Relaxed structures: BiSb3Te6

The Sb and Bi atoms of BiSb3Te6 were arranged in different patterns on the sites that they share. All patterns used one cell of 20 atoms with 8 of these sites, and the atoms and the lattice relaxed.

BiSb3Te6 (Pm), relaxed in PBE+D3(BJ) (VASP):
{"group": "Pm", "cell": {"a": 7.453, "b": 4.301, "c": 10.277, "beta": 103.99}, "sites": [["Bi", "1a", 0.1023, 0, 0.8039], ["Sb", "1a", 0.9006, 0, 0.2028], ["Sb", "1b", 0.3978, 0.5, 0.1939], ["Sb", "1b", 0.5985, 0.5, 0.8005], ["Te", "1a", 0.2906, 0, 0.3662], ["Te", "1a", 0.5052, 0, 0.0014], ["Te", "1a", 0.7029, 0, 0.6288], ["Te", "1b", 0.2159, 0.5, 0.6258], ["Te", "1b", 0.7887, 0.5, 0.3717], ["Te", "1b", 0.9974, 0.5, 0.0051]]}
